Relaxed structures: Ba3Zr2O7

In Ba3Zr2O7, one O atom in 14 (site 3 of 3) was replaced by F, P or Cl. All runs used one cell of 24 atoms, in which the atoms and the lattice relaxed.

Ba3Zr2O7 (I4/mmm), relaxed in vdW-DF2 (SIESTA):
{"group": "I4/mmm", "cell": {"a": 4.3, "c": 22.445}, "sites": [["Ba", "2a", 0, 0, 0], ["Ba", "4e", 0, 0, 0.1864], ["O", "2b", 0, 0, 0.5], ["O", "4e", 0, 0, 0.3072], ["O", "8g", 0, 0.5, 0.0961], ["Zr", "4e", 0, 0, 0.403]]}

F substituting for O (site 3 of 3) in Ba3Zr2O7 (I4/mmm), 1 in 14, relaxed in r2SCAN (VASP):
24
Lattice="4.209 4.209 0 4.2101 -4.2101 0 -2.1045 -2.1045 -10.9588" pbc="T T T"
Ba 2.105 -2.105 -10.894
O 0 0 -10.938
Ba 2.105 2.105 -10.915
O 2.109 -4.219 -8.857
O -0.009 -2.101 -8.857
O 4.219 -2.109 -8.857
O 2.101 0.009 -8.857
Zr 0 0 -8.76
Zr 4.21 -0.001 -8.822
Ba 2.105 2.105 -6.972
Ba 2.105 -2.105 -6.849
O 0 0 -6.689
O 4.21 -0.001 -6.715
F 2.105 2.105 -4.301
O 2.105 -2.105 -4.243
Ba 4.21 -0.001 -4.063
Ba 0 0 -4.047
O 4.234 -2.106 -2.174
O 2.104 0.023 -2.174
O 6.315 -0.024 -2.174
O 4.186 2.105 -2.174
Zr 2.105 -2.105 -2.148
Zr 2.105 2.105 -1.962
O 2.105 -2.105 -0.022

F substituting for O (site 3 of 3) in Ba3Zr2O7 (I4/mmm), 1 in 14, relaxed in PBEsol (GPAW):
24
Lattice="4.1884 4.1884 0 4.1794 -4.1794 0 -2.0942 -2.0942 -10.8813" pbc="T T T"
O 0 0 -10.861
Ba 2.09 -2.09 -10.816
Ba 2.094 2.094 -10.839
O 2.091 -4.19 -8.793
O -0.011 -2.088 -8.793
O 4.19 -2.091 -8.793
O 2.088 0.011 -8.793
Zr 4.184 0.005 -8.758
Zr 0 0 -8.697
Ba 2.094 2.094 -6.935
Ba 2.09 -2.09 -6.82
O 4.184 0.005 -6.666
O 0 0 -6.639
F 2.094 2.094 -4.274
O 2.09 -2.09 -4.213
Ba 0 0 -3.999
Ba 4.184 0.005 -4.013
O 4.205 -2.088 -2.163
O 2.092 0.026 -2.163
O 6.276 -0.017 -2.163
O 4.163 2.097 -2.163
Zr 2.09 -2.09 -2.134
Zr 2.094 2.094 -1.95
O 2.09 -2.09 -0.022

F substituting for O (site 3 of 3) in Ba3Zr2O7 (I4/mmm), 1 in 14, relaxed in vdW-DF2 (SIESTA):
24
Lattice="4.3044 4.3044 0 4.3114 -4.3114 0 -2.1522 -2.1522 -11.2727" pbc="T T T"
O 0 0 -11.25
Ba 2.156 -2.156 -11.207
Ba 2.152 2.152 -11.23
O 2.16 -4.317 -9.102
O -0.005 -2.151 -9.102
O 4.317 -2.16 -9.102
O 2.151 0.005 -9.102
Zr 4.308 -0.003 -9.084
Zr 0 0 -9.021
Ba 2.152 2.152 -7.181
Ba 2.156 -2.156 -7.056
O 0 0 -6.874
O 4.308 -0.003 -6.894
F 2.152 2.152 -4.467
O 2.156 -2.156 -4.368
Ba 0 0 -4.155
Ba 4.308 -0.003 -4.168
Zr 2.156 -2.156 -2.203
O 4.336 -2.158 -2.237
O 2.153 0.025 -2.237
O 6.463 -0.032 -2.237
O 4.28 2.151 -2.237
Zr 2.152 2.152 -2.005
O 2.156 -2.156 -0.025

P substituting for O (site 3 of 3) in Ba3Zr2O7 (I4/mmm), 1 in 14, spin-polarized, relaxed in r2SCAN (VASP):
24
Lattice="4.2267 4.2267 0 4.2012 -4.2012 0 -2.1134 -2.1134 -11.4606" pbc="T T T"
Ba 2.113 2.113 -11.458
Ba 2.101 -2.101 -11.405
O 0 0 -11.388
O 4.214 0.013 -11.449
O 2.097 -4.197 -9.334
O 0.004 -2.105 -9.334
O 4.197 -2.097 -9.334
O 2.105 -0.004 -9.334
Zr 4.214 0.013 -9.303
Zr 0 0 -9.223
Ba 2.113 2.113 -7.572
Ba 2.101 -2.101 -7.193
O 0 0 -7.181
O 4.214 0.013 -7.203
P 2.113 2.113 -4.622
O 2.101 -2.101 -4.264
Ba 4.214 0.013 -4.273
Ba 0 0 -4.163
Zr 2.101 -2.101 -2.155
O 4.215 -2.1 -2.08
O 2.101 0.014 -2.08
O 6.327 0.012 -2.08
O 4.213 2.126 -2.08
Zr 2.113 2.113 -1.942

P substituting for O (site 3 of 3) in Ba3Zr2O7 (I4/mmm), 1 in 14, spin-polarized, relaxed in PBEsol (GPAW):
24
Lattice="4.1915 4.1915 0 4.1812 -4.1812 0 -2.0957 -2.0957 -11.3608" pbc="T T T"
O 4.186 0.005 -11.35
Ba 2.091 -2.091 -11.306
O 0 0 -11.283
O 2.092 -4.171 -9.249
O 0.01 -2.089 -9.249
O 4.171 -2.092 -9.249
O 2.089 -0.01 -9.249
Zr 4.186 0.005 -9.218
Zr 0 0 -9.135
Ba 2.096 2.096 -7.503
Ba 2.091 -2.091 -7.134
O 0 0 -7.096
O 4.186 0.005 -7.138
P 2.096 2.096 -4.577
O 2.091 -2.091 -4.24
Ba 0 0 -4.169
Ba 4.186 0.005 -4.212
Zr 2.091 -2.091 -2.145
O 4.191 -2.093 -2.066
O 2.088 0.01 -2.066
O 6.284 0 -2.066
O 4.182 2.103 -2.066
Zr 2.096 2.096 -1.924
Ba 0 0 -0.002

P substituting for O (site 3 of 3) in Ba3Zr2O7 (I4/mmm), 1 in 14, spin-polarized, relaxed in vdW-DF2 (SIESTA):
24
Lattice="4.3262 4.3262 0 4.3056 -4.3056 0 -2.1631 -2.1631 -11.7178" pbc="T T T"
Ba 2.153 -2.153 -11.664
O 4.316 0.01 -11.701
O 0 0 -11.648
O 2.15 -4.302 -9.537
O 0.004 -2.155 -9.537
O 4.302 -2.15 -9.537
O 2.155 -0.004 -9.537
Zr 4.316 0.01 -9.512
Zr 0 0 -9.433
Ba 2.163 2.163 -7.721
O 4.316 0.01 -7.352
Ba 2.153 -2.153 -7.337
O 0 0 -7.336
P 2.163 2.163 -4.718
O 2.153 -2.153 -4.375
Ba 4.316 0.01 -4.381
Ba 0 0 -4.29
Zr 2.153 -2.153 -2.204
O 4.317 -2.153 -2.129
O 2.153 0.011 -2.129
O 6.479 0.009 -2.129
O 4.315 2.173 -2.129
Zr 2.163 2.163 -1.994
Ba 0 0 -0.003

Cl substituting for O (site 3 of 3) in Ba3Zr2O7 (I4/mmm), 1 in 14, relaxed in r2SCAN (VASP):
24
Lattice="4.2247 4.2247 0 4.2247 -4.2247 0 -2.1124 -2.1124 -11.2568" pbc="T T T"
Ba 2.112 -2.112 -11.15
O 0 0 -11.182
Ba 2.112 2.112 -11.242
O 2.118 -4.222 -9.145
O 0.002 -2.107 -9.145
O 4.222 -2.118 -9.145
O 2.107 -0.002 -9.145
Zr 4.225 0 -9.096
Zr 0 0 -9.004
Ba 2.112 2.112 -7.434
Ba 2.112 -2.112 -7.001
O 4.225 0 -6.999
O 0 0 -6.946
Cl 2.112 2.112 -4.582
O 2.112 -2.112 -4.266
Ba 0 0 -4.113
Ba 4.225 0 -4.112
Zr 2.112 -2.112 -2.154
O 4.252 -2.116 -2.145
O 2.108 0.027 -2.145
O 6.341 -0.027 -2.145
O 4.198 2.116 -2.145
Zr 2.112 2.112 -1.883
O 2.112 -2.112 -0.014

Cl substituting for O (site 3 of 3) in Ba3Zr2O7 (I4/mmm), 1 in 14, relaxed in vdW-DF2 (SIESTA):
24
Lattice="4.3303 4.3303 0 4.3275 -4.3275 0 -2.1652 -2.1652 -11.5596" pbc="T T T"
O 0 0 -11.486
Ba 2.165 2.165 -11.538
Ba 2.164 -2.164 -11.441
O 2.167 -4.326 -9.383
O 0.002 -2.16 -9.383
O 4.326 -2.167 -9.383
O 2.16 -0.002 -9.383
Zr 0 0 -9.257
Zr 4.329 0.001 -9.344
Ba 2.165 2.165 -7.632
Ba 2.164 -2.164 -7.207
O 4.329 0.001 -7.17
O 0 0 -7.127
Cl 2.165 2.165 -4.72
O 2.164 -2.164 -4.398
Ba 0 0 -4.199
Ba 4.329 0.001 -4.195
Zr 2.164 -2.164 -2.203
O 4.358 -2.167 -2.22
O 2.16 0.03 -2.22
O 6.497 -0.027 -2.22
O 4.3 2.17 -2.22
Zr 2.165 2.165 -1.93
O 2.164 -2.164 -0.019
